Relaxed structures: In2Al6AsSb7

In In2Al6AsSb7, one In atom in 6 (next to 3 As and 1 Sb) was replaced by Ge, Cd or Pb. All runs used one cell of 48 atoms, in which the atoms and the lattice relaxed.

In2Al6AsSb7 (P3m1), relaxed in r2SCAN:
{"group": "P3m1", "cell": {"a": 4.38, "c": 28.876}, "sites": [["Al", "1b", "1/3", "2/3", 0.0063], ["Al", "1b", "1/3", "2/3", 0.2512], ["Al", "1b", "1/3", "2/3", 0.4992], ["Al", "1b", "1/3", "2/3", 0.747], ["Al", "1c", "2/3", "1/3", 0.3753], ["Al", "1c", "2/3", "1/3", 0.6232], ["As", "1b", "1/3", "2/3", 0.0919], ["In", "1c", "2/3", "1/3", 0.1222], ["In", "1c", "2/3", "1/3", 0.8777], ["Sb", "1b", "1/3", "2/3", 0.3442], ["Sb", "1b", "1/3", "2/3", 0.5922], ["Sb", "1b", "1/3", "2/3", 0.8393], ["Sb", "1c", "2/3", "1/3", 0.2206], ["Sb", "1c", "2/3", "1/3", 0.4682], ["Sb", "1c", "2/3", "1/3", 0.7161], ["Sb", "1c", "2/3", "1/3", 0.9755]]}

In2Al6AsSb7 (P3m1), relaxed in PBEsol:
{"group": "P3m1", "cell": {"a": 4.365, "c": 28.744}, "sites": [["Al", "1b", "1/3", "2/3", 0.0063], ["Al", "1b", "1/3", "2/3", 0.251], ["Al", "1b", "1/3", "2/3", 0.4991], ["Al", "1b", "1/3", "2/3", 0.7469], ["Al", "1c", "2/3", "1/3", 0.3751], ["Al", "1c", "2/3", "1/3", 0.6231], ["As", "1b", "1/3", "2/3", 0.0922], ["In", "1c", "2/3", "1/3", 0.1221], ["In", "1c", "2/3", "1/3", 0.878], ["Sb", "1b", "1/3", "2/3", 0.3442], ["Sb", "1b", "1/3", "2/3", 0.5922], ["Sb", "1b", "1/3", "2/3", 0.8395], ["Sb", "1c", "2/3", "1/3", 0.2205], ["Sb", "1c", "2/3", "1/3", 0.4682], ["Sb", "1c", "2/3", "1/3", 0.7162], ["Sb", "1c", "2/3", "1/3", 0.9756]]}

In2Al6AsSb7 (P3m1), relaxed in r2SCAN+rVV10:
{"group": "P3m1", "cell": {"a": 4.364, "c": 28.784}, "sites": [["Al", "1b", "1/3", "2/3", 0.2529], ["Al", "1b", "1/3", "2/3", 0.5008], ["Al", "1b", "1/3", "2/3", 0.7489], ["Al", "1b", "1/3", "2/3", 0.9937], ["Al", "1c", "2/3", "1/3", 0.3767], ["Al", "1c", "2/3", "1/3", 0.6248], ["As", "1b", "1/3", "2/3", 0.908], ["In", "1c", "2/3", "1/3", 0.1221], ["In", "1c", "2/3", "1/3", 0.8778], ["Sb", "1b", "1/3", "2/3", 0.1606], ["Sb", "1b", "1/3", "2/3", 0.4078], ["Sb", "1b", "1/3", "2/3", 0.6559], ["Sb", "1c", "2/3", "1/3", 0.0245], ["Sb", "1c", "2/3", "1/3", 0.2838], ["Sb", "1c", "2/3", "1/3", 0.5319], ["Sb", "1c", "2/3", "1/3", 0.7795]]}

Ge substituting for In (next to 3 As and 1 Sb) in In2Al6AsSb7 (P3m1), 1 in 6, spin-polarized, relaxed in r2SCAN:
{"group": "P31m", "cell": {"a": 7.582, "c": 28.804}, "sites": [["Al", "1a", 0, 0, 0.375], ["Al", "1a", 0, 0, 0.6232], ["Al", "2b", "1/3", "2/3", 0.3743], ["Al", "2b", "1/3", "2/3", 0.6232], ["Al", "3c", 0, 0.6664, 0.4989], ["Al", "3c", 0, 0.6664, 0.7473], ["Al", "3c", 0, 0.6679, 0.0072], ["Al", "3c", 0, 0.6684, 0.2501], ["As", "3c", 0, 0.673, 0.0931], ["Ge", "1a", 0, 0, 0.1206], ["In", "1a", 0, 0, 0.878], ["In", "2b", "1/3", "2/3", 0.1225], ["In", "2b", "1/3", "2/3", 0.8788], ["Sb", "1a", 0, 0, 0.2172], ["Sb", "1a", 0, 0, 0.468], ["Sb", "1a", 0, 0, 0.7164], ["Sb", "1a", 0, 0, 0.9758], ["Sb", "2b", "1/3", "2/3", 0.2206], ["Sb", "2b", "1/3", "2/3", 0.4675], ["Sb", "2b", "1/3", "2/3", 0.7163], ["Sb", "2b", "1/3", "2/3", 0.977], ["Sb", "3c", 0, 0.666, 0.8399], ["Sb", "3c", 0, 0.6666, 0.592], ["Sb", "3c", 0, 0.6679, 0.3434]]}

Ge substituting for In (next to 3 As and 1 Sb) in In2Al6AsSb7 (P3m1), 1 in 6, spin-polarized, relaxed in PBEsol:
{"group": "P31m", "cell": {"a": 7.555, "c": 28.659}, "sites": [["Al", "1a", 0, 0, 0.375], ["Al", "1a", 0, 0, 0.6232], ["Al", "2b", "1/3", "2/3", 0.374], ["Al", "2b", "1/3", "2/3", 0.6232], ["Al", "3c", 0, 0.6662, 0.4988], ["Al", "3c", 0, 0.6663, 0.7474], ["Al", "3c", 0, 0.6683, 0.0072], ["Al", "3c", 0, 0.6688, 0.2499], ["As", "3c", 0, 0.6738, 0.0934], ["Ge", "1a", 0, 0, 0.1204], ["In", "1a", 0, 0, 0.8779], ["In", "2b", "1/3", "2/3", 0.1225], ["In", "2b", "1/3", "2/3", 0.8791], ["Sb", "1a", 0, 0, 0.2167], ["Sb", "1a", 0, 0, 0.4681], ["Sb", "1a", 0, 0, 0.7166], ["Sb", "1a", 0, 0, 0.9757], ["Sb", "2b", "1/3", "2/3", 0.2205], ["Sb", "2b", "1/3", "2/3", 0.4674], ["Sb", "2b", "1/3", "2/3", 0.7164], ["Sb", "2b", "1/3", "2/3", 0.9772], ["Sb", "3c", 0, 0.6657, 0.8402], ["Sb", "3c", 0, 0.6666, 0.5921], ["Sb", "3c", 0, 0.6682, 0.3432]]}

Ge substituting for In (next to 3 As and 1 Sb) in In2Al6AsSb7 (P3m1), 1 in 6, spin-polarized, relaxed in r2SCAN+rVV10:
{"group": "P31m", "cell": {"a": 7.553, "c": 28.703}, "sites": [["Al", "1a", 0, 0, 0.3767], ["Al", "1a", 0, 0, 0.625], ["Al", "2b", "1/3", "2/3", 0.3767], ["Al", "2b", "1/3", "2/3", 0.6259], ["Al", "3c", 0, 0.3314, 0.7501], ["Al", "3c", 0, 0.3319, 0.9927], ["Al", "3c", 0, 0.3336, 0.2526], ["Al", "3c", 0, 0.3337, 0.5012], ["As", "3c", 0, 0.3266, 0.9067], ["Ge", "1a", 0, 0, 0.8795], ["In", "1a", 0, 0, 0.1219], ["In", "2b", "1/3", "2/3", 0.1209], ["In", "2b", "1/3", "2/3", 0.8775], ["Sb", "1a", 0, 0, 0.0242], ["Sb", "1a", 0, 0, 0.2835], ["Sb", "1a", 0, 0, 0.532], ["Sb", "1a", 0, 0, 0.7832], ["Sb", "2b", "1/3", "2/3", 0.0229], ["Sb", "2b", "1/3", "2/3", 0.2836], ["Sb", "2b", "1/3", "2/3", 0.5326], ["Sb", "2b", "1/3", "2/3", 0.7795], ["Sb", "3c", 0, 0.3319, 0.6568], ["Sb", "3c", 0, 0.3334, 0.408], ["Sb", "3c", 0, 0.3342, 0.16]]}

Cd substituting for In (next to 3 As and 1 Sb) in In2Al6AsSb7 (P3m1), 1 in 6, relaxed in r2SCAN:
{"group": "P31m", "cell": {"a": 7.569, "c": 28.965}, "sites": [["Al", "1a", 0, 0, 0.3773], ["Al", "1a", 0, 0, 0.6251], ["Al", "2b", "1/3", "2/3", 0.3772], ["Al", "2b", "1/3", "2/3", 0.6247], ["Al", "3c", 0, 0.664, 0.9917], ["Al", "3c", 0, 0.6669, 0.501], ["Al", "3c", 0, 0.667, 0.2534], ["Al", "3c", 0, 0.6693, 0.749], ["As", "3c", 0, 0.6658, 0.9077], ["Cd", "1a", 0, 0, 0.8777], ["In", "1a", 0, 0, 0.1196], ["In", "2b", "1/3", "2/3", 0.1212], ["In", "2b", "1/3", "2/3", 0.8788], ["Sb", "1a", 0, 0, 0.023], ["Sb", "1a", 0, 0, 0.2845], ["Sb", "1a", 0, 0, 0.5322], ["Sb", "1a", 0, 0, 0.7805], ["Sb", "2b", "1/3", "2/3", 0.0247], ["Sb", "2b", "1/3", "2/3", 0.2843], ["Sb", "2b", "1/3", "2/3", 0.5319], ["Sb", "2b", "1/3", "2/3", 0.78], ["Sb", "3c", 0, 0.6659, 0.656], ["Sb", "3c", 0, 0.6667, 0.4081], ["Sb", "3c", 0, 0.6681, 0.1612]]}

Cd substituting for In (next to 3 As and 1 Sb) in In2Al6AsSb7 (P3m1), 1 in 6, relaxed in PBEsol:
{"group": "P31m", "cell": {"a": 7.54, "c": 28.825}, "sites": [["Al", "1a", 0, 0, 0.3773], ["Al", "1a", 0, 0, 0.6254], ["Al", "2b", "1/3", "2/3", 0.3772], ["Al", "2b", "1/3", "2/3", 0.6249], ["Al", "3c", 0, 0.3306, 0.7492], ["Al", "3c", 0, 0.333, 0.2533], ["Al", "3c", 0, 0.3331, 0.5012], ["Al", "3c", 0, 0.336, 0.9916], ["As", "3c", 0, 0.3326, 0.9071], ["Cd", "1a", 0, 0, 0.8778], ["In", "1a", 0, 0, 0.1194], ["In", "2b", "1/3", "2/3", 0.1211], ["In", "2b", "1/3", "2/3", 0.8788], ["Sb", "1a", 0, 0, 0.0227], ["Sb", "1a", 0, 0, 0.2844], ["Sb", "1a", 0, 0, 0.5323], ["Sb", "1a", 0, 0, 0.781], ["Sb", "2b", "1/3", "2/3", 0.0246], ["Sb", "2b", "1/3", "2/3", 0.2842], ["Sb", "2b", "1/3", "2/3", 0.532], ["Sb", "2b", "1/3", "2/3", 0.7802], ["Sb", "3c", 0, 0.3316, 0.161], ["Sb", "3c", 0, 0.3334, 0.4082], ["Sb", "3c", 0, 0.3341, 0.6561]]}

Cd substituting for In (next to 3 As and 1 Sb) in In2Al6AsSb7 (P3m1), 1 in 6, relaxed in r2SCAN+rVV10:
{"group": "P31m", "cell": {"a": 7.539, "c": 28.874}, "sites": [["Al", "1a", 0, 0, 0.3748], ["Al", "1a", 0, 0, 0.6228], ["Al", "2b", "1/3", "2/3", 0.3753], ["Al", "2b", "1/3", "2/3", 0.6229], ["Al", "3c", 0, 0.664, 0.0084], ["Al", "3c", 0, 0.6669, 0.499], ["Al", "3c", 0, 0.667, 0.7467], ["Al", "3c", 0, 0.6693, 0.2509], ["As", "3c", 0, 0.666, 0.0924], ["Cd", "1a", 0, 0, 0.1222], ["In", "1a", 0, 0, 0.8806], ["In", "2b", "1/3", "2/3", 0.1213], ["In", "2b", "1/3", "2/3", 0.8789], ["Sb", "1a", 0, 0, 0.2193], ["Sb", "1a", 0, 0, 0.4677], ["Sb", "1a", 0, 0, 0.7156], ["Sb", "1a", 0, 0, 0.9771], ["Sb", "2b", "1/3", "2/3", 0.2198], ["Sb", "2b", "1/3", "2/3", 0.468], ["Sb", "2b", "1/3", "2/3", 0.7158], ["Sb", "2b", "1/3", "2/3", 0.9753], ["Sb", "3c", 0, 0.6659, 0.3439], ["Sb", "3c", 0, 0.6666, 0.5918], ["Sb", "3c", 0, 0.6682, 0.8389]]}

Pb substituting for In (next to 3 As and 1 Sb) in In2Al6AsSb7 (P3m1), 1 in 6, spin-polarized, relaxed in r2SCAN:
{"group": "P31m", "cell": {"a": 7.612, "c": 28.931}, "sites": [["Al", "1a", 0, 0, 0.3757], ["Al", "1a", 0, 0, 0.6231], ["Al", "2b", "1/3", "2/3", 0.3763], ["Al", "2b", "1/3", "2/3", 0.6233], ["Al", "3c", 0, 0.3326, 0.7466], ["Al", "3c", 0, 0.3331, 0.4997], ["Al", "3c", 0, 0.3349, 0.2524], ["Al", "3c", 0, 0.3381, 0.0048], ["As", "3c", 0, 0.3539, 0.09], ["In", "1a", 0, 0, 0.8787], ["In", "2b", "1/3", "2/3", 0.1229], ["In", "2b", "1/3", "2/3", 0.8761], ["Pb", "1a", 0, 0, 0.1203], ["Sb", "1a", 0, 0, 0.2244], ["Sb", "1a", 0, 0, 0.4686], ["Sb", "1a", 0, 0, 0.7157], ["Sb", "1a", 0, 0, 0.9768], ["Sb", "2b", "1/3", "2/3", 0.2212], ["Sb", "2b", "1/3", "2/3", 0.469], ["Sb", "2b", "1/3", "2/3", 0.7162], ["Sb", "2b", "1/3", "2/3", 0.9736], ["Sb", "3c", 0, 0.3311, 0.8389], ["Sb", "3c", 0, 0.3335, 0.5925], ["Sb", "3c", 0, 0.3343, 0.3453]]}

Pb substituting for In (next to 3 As and 1 Sb) in In2Al6AsSb7 (P3m1), 1 in 6, spin-polarized, relaxed in PBEsol:
{"group": "P31m", "cell": {"a": 7.583, "c": 28.797}, "sites": [["Al", "1a", 0, 0, 0.3771], ["Al", "1a", 0, 0, 0.6246], ["Al", "2b", "1/3", "2/3", 0.3767], ["Al", "2b", "1/3", "2/3", 0.6239], ["Al", "3c", 0, 0.6614, 0.9951], ["Al", "3c", 0, 0.6655, 0.7478], ["Al", "3c", 0, 0.6669, 0.5005], ["Al", "3c", 0, 0.6676, 0.2534], ["As", "3c", 0, 0.6454, 0.9098], ["In", "1a", 0, 0, 0.1207], ["In", "2b", "1/3", "2/3", 0.1238], ["In", "2b", "1/3", "2/3", 0.8769], ["Pb", "1a", 0, 0, 0.8802], ["Sb", "1a", 0, 0, 0.0228], ["Sb", "1a", 0, 0, 0.2843], ["Sb", "1a", 0, 0, 0.5315], ["Sb", "1a", 0, 0, 0.7761], ["Sb", "2b", "1/3", "2/3", 0.0265], ["Sb", "2b", "1/3", "2/3", 0.2837], ["Sb", "2b", "1/3", "2/3", 0.531], ["Sb", "2b", "1/3", "2/3", 0.7787], ["Sb", "3c", 0, 0.6658, 0.6548], ["Sb", "3c", 0, 0.6665, 0.4075], ["Sb", "3c", 0, 0.6694, 0.161]]}

Pb substituting for In (next to 3 As and 1 Sb) in In2Al6AsSb7 (P3m1), 1 in 6, spin-polarized, relaxed in r2SCAN+rVV10:
{"group": "P31m", "cell": {"a": 7.582, "c": 28.831}, "sites": [["Al", "1a", 0, 0, 0.3769], ["Al", "1a", 0, 0, 0.6244], ["Al", "2b", "1/3", "2/3", 0.3766], ["Al", "2b", "1/3", "2/3", 0.6238], ["Al", "3c", 0, 0.6617, 0.9951], ["Al", "3c", 0, 0.6653, 0.7478], ["Al", "3c", 0, 0.6669, 0.5004], ["Al", "3c", 0, 0.6675, 0.2533], ["As", "3c", 0, 0.6457, 0.91], ["In", "1a", 0, 0, 0.121], ["In", "2b", "1/3", "2/3", 0.1238], ["In", "2b", "1/3", "2/3", 0.877], ["Pb", "1a", 0, 0, 0.88], ["Sb", "1a", 0, 0, 0.023], ["Sb", "1a", 0, 0, 0.2842], ["Sb", "1a", 0, 0, 0.5314], ["Sb", "1a", 0, 0, 0.7761], ["Sb", "2b", "1/3", "2/3", 0.0265], ["Sb", "2b", "1/3", "2/3", 0.2837], ["Sb", "2b", "1/3", "2/3", 0.5311], ["Sb", "2b", "1/3", "2/3", 0.7789], ["Sb", "3c", 0, 0.6658, 0.6549], ["Sb", "3c", 0, 0.6665, 0.4075], ["Sb", "3c", 0, 0.6692, 0.161]]}
